Relaxed structures: LiSnS2

Films of LiSnS2 with (10-10) faces were cut to different thicknesses. Each has the bulk's composition, and bare surfaces. The in-plane lattice was held at the bulk's, and all atoms relaxed.

LiSnS2 (R-3m), relaxed in r2SCAN+D3(BJ)-ATM:
{"group": "R-3m", "cell": {"a": 3.766, "c": 18.634}, "sites": [["Li", "3a", 0, 0, 0], ["S", "6c", 0, 0, 0.2528], ["Sn", "3b", 0, 0, 0.5]]}

The (10-10) surface of LiSnS2 (R-3m), 5.4 Å film, relaxed in r2SCAN:
20
Lattice="18.7975 0 0 0 3.7861 0 0 0 17.3363" pbc="T T F"
S 17.683 1.893 6.43
Li 11.761 1.893 6.596
S 10.377 0 7.01
Sn 16.135 0 7.067
Sn 4.265 1.893 7.407
S 7.26 1.893 7.372
S 14.167 1.893 7.354
S 2.294 0 7.833
Li 6.835 0 8.57
Li 0 1.893 8.668
Sn 9.399 1.893 8.668
Li 11.963 0 8.767
S 16.504 0 9.503
Sn 14.533 1.893 9.929
S 4.63 1.893 9.983
S 11.538 1.893 9.964
Sn 2.662 0 10.269
S 8.421 0 10.326
Li 7.037 1.893 10.74
S 1.114 1.893 10.906

The (10-10) surface of LiSnS2 (R-3m), 5.4 Å film, relaxed in PBEsol:
20
Lattice="18.5381 0 0 0 3.7563 0 0 0 17.3363" pbc="T T F"
S 17.476 1.878 6.411
Li 11.581 1.878 6.555
S 10.193 0 6.983
Sn 15.929 0 7.06
S 13.956 1.878 7.31
Sn 4.244 1.878 7.448
S 7.088 1.878 7.419
S 2.24 0 7.845
Li 6.655 0 8.681
Li 11.883 0 8.656
Li 0 1.878 8.668
Sn 9.269 1.878 8.668
S 16.298 0 9.491
S 11.45 1.878 9.918
Sn 14.294 1.878 9.888
S 4.582 1.878 10.027
Sn 2.609 0 10.276
S 8.345 0 10.354
Li 6.957 1.878 10.782
S 1.062 1.878 10.925

The (10-10) surface of LiSnS2 (R-3m), 5.4 Å film, relaxed in r2SCAN+D3(BJ)-ATM:
20
Lattice="18.6342 0 0 0 3.7659 0 0 0 17.3363" pbc="T T F"
S 17.553 1.883 6.41
Li 11.666 1.883 6.579
S 10.285 0 7.008
Sn 16.014 0 7.064
Sn 4.221 1.883 7.404
S 7.175 1.883 7.374
S 14.046 1.883 7.358
S 2.231 0 7.844
Li 6.739 0 8.593
Li 11.896 0 8.744
Li 0 1.883 8.668
Sn 9.317 1.883 8.668
S 16.404 0 9.492
Sn 14.414 1.883 9.932
S 4.589 1.883 9.979
S 11.459 1.883 9.962
Sn 2.621 0 10.272
S 8.349 0 10.328
Li 6.968 1.883 10.757
S 1.081 1.883 10.927

The (10-10) surface of LiSnS2 (R-3m), 6.5 Å film, relaxed in r2SCAN:
24
Lattice="18.7975 0 0 0 3.7861 0 0 0 18.4204" pbc="T T F"
Sn 2.935 1.893 6.525
S 17.551 1.893 6.586
S 7.795 1.893 6.707
Li 12.266 1.893 7.171
Sn 16.144 0 7.493
Li 6.645 0 7.585
S 10.947 0 7.705
S 1.705 0 7.809
S 4.561 1.893 8.507
Sn 9.298 1.893 8.502
S 14.199 1.893 8.57
Li 18.66 1.893 8.84
Li 12.669 0 9.58
Sn 3.233 0 9.918
S 7.971 0 9.914
S 17.13 0 9.85
S 10.826 1.893 10.611
S 1.584 1.893 10.716
Li 5.886 1.893 10.836
Sn 15.185 1.893 10.927
Li 0.265 0 11.249
S 4.737 0 11.714
S 13.778 0 11.834
Sn 9.597 0 11.896

The (10-10) surface of LiSnS2 (R-3m), 6.5 Å film, relaxed in PBEsol:
24
Lattice="18.5381 0 0 0 3.7563 0 0 0 18.4204" pbc="T T F"
S 7.536 1.878 6.645
Sn 2.717 1.878 6.693
S 17.479 1.878 6.701
Li 12.1 1.878 7.042
S 10.765 0 7.489
Li 6.426 0 7.621
Sn 16.018 0 7.552
S 1.581 0 8.078
Sn 9.131 1.878 8.356
S 14.035 1.878 8.442
S 4.476 1.878 8.569
Li 18.438 1.878 9.022
Li 12.459 0 9.398
S 7.882 0 9.851
S 16.862 0 9.979
Sn 3.227 0 10.065
S 10.778 1.878 10.342
Li 5.933 1.878 10.799
S 1.594 1.878 10.931
Sn 14.879 1.878 10.868
Li 0.259 0 11.378
Sn 9.642 0 11.727
S 13.418 0 11.719
S 4.823 0 11.775

The (10-10) surface of LiSnS2 (R-3m), 6.5 Å film, relaxed in r2SCAN+D3(BJ)-ATM:
24
Lattice="18.6342 0 0 0 3.7659 0 0 0 18.4204" pbc="T T F"
Sn 2.899 1.883 6.557
S 17.435 1.883 6.604
S 7.682 1.883 6.684
Li 12.169 1.883 7.141
Sn 16.014 0 7.497
Li 6.542 0 7.601
S 10.846 0 7.657
S 1.68 0 7.862
S 4.538 1.883 8.53
Sn 9.201 1.883 8.462
S 14.075 1.883 8.559
Li 18.509 1.883 8.873
Li 12.548 0 9.548
S 7.884 0 9.89
S 16.982 0 9.861
Sn 3.222 0 9.959
S 10.743 1.883 10.558
S 1.577 1.883 10.763
Li 5.88 1.883 10.819
Sn 15.043 1.883 10.923
Li 0.254 0 11.279
S 4.74 0 11.736
S 13.622 0 11.816
Sn 9.524 0 11.863
